Relaxed structures: Ge2SSe

Biaxial strain was applied to a sheet of Ge2SSe in its plane. Positive strain is tensile. Only the atoms relaxed in the strained cells.

A sheet of Ge2SSe, +1.5% biaxial strain in its plane, relaxed in PBEsol (GPAW):
4
Lattice="4.0987 0 0 0 3.9055 0 0 0 15.7182" pbc="T T F"
Se 3.156 0 6.565
Ge 1.365 1.953 6.668
Ge 3.547 0 9.045
S 1.083 1.953 9.018
